Tetragonal Ta4Nb5 from first principles

The starting structure is a calculated one from the Alexandria database (agm005536993).

Method
Our DFT code relaxed the cell in r2SCAN, with our DFT code's soft PAW datasets, plane waves to 500 eV, Gaussian smearing of 0.1 eV. That geometry also served for the hybrid HSE06 (our DFT code). A copy was also relaxed with PBEsol (our DFT code) and the machine-learned potential MACE-MPA-0.

Computing times, on virtual CPUs of a shared AMD EPYC server
Method | k-points | One run
r2SCAN (our DFT code) | 10×10×10 | 1.9 min on 1 CPU
r2SCAN (VASP) | 10×10×10 | not given
PBEsol (our DFT code) | 10×10×10 | 68 s on 1 CPU
OFR2 (VASP) | 10×10×10 | not given
r2SCAN+SOC (our DFT code) | 10×10×10 | 65 s on 4 CPUs
HSE06 (our DFT code) | 10×10×10 | 65 s on 16 CPUs
MACE-MPA-0 | n/a | under 1 s on 1 CPU
One run is the wall time to compute the 9-atom cell from scratch, at fixed geometry with those k-points, plus any analysis of its bands, orbitals and charges, which differs between methods.

HSE06 tends to make a metal's bands too wide and its moments too large, so a GGA is often nearer to measurement. The density of states is a broadened average over interpolated bands, and can be 20% or more from the value at the Fermi level itself.

Properties
Property | r2SCAN | HSE06 | PBEsol | MACE-MPA-0
Formation energy (eV/atom) | 0.001 | n/a | −0.003 | −0.005
Volume per atom (Å³) | 18.03 | n/a | 17.57 | 18.29
Bulk modulus (GPa) | n/a | n/a | 194 | 175
Density of states at E_F (states/eV per atom) | 1.36 | 1.17 | 1.39 | n/a
Highest phonon at Γ (cm⁻¹) | n/a | n/a | 188 | 180

It has no band gap in r2SCAN, and the states at the Fermi level are mainly Nb d and Ta d. It has none in HSE06 either.

Stability
At 0 K, PBEsol finds no imaginary vibration at the zone centre.

Structure
data_Ta4Nb5
_symmetry_space_group_name_H-M 'I4/mmm'
_symmetry_Int_Tables_number 139
_cell_length_a 9.916
_cell_length_b 9.916
_cell_length_c 3.3
_cell_angle_alpha 90
_cell_angle_beta 90
_cell_angle_gamma 90
loop_
_atom_site_label
_atom_site_fract_x
_atom_site_fract_y
_atom_site_fract_z
Nb1 0 0 0
Nb2 0 0.3344 0
Ta1 0.3343 0.3343 0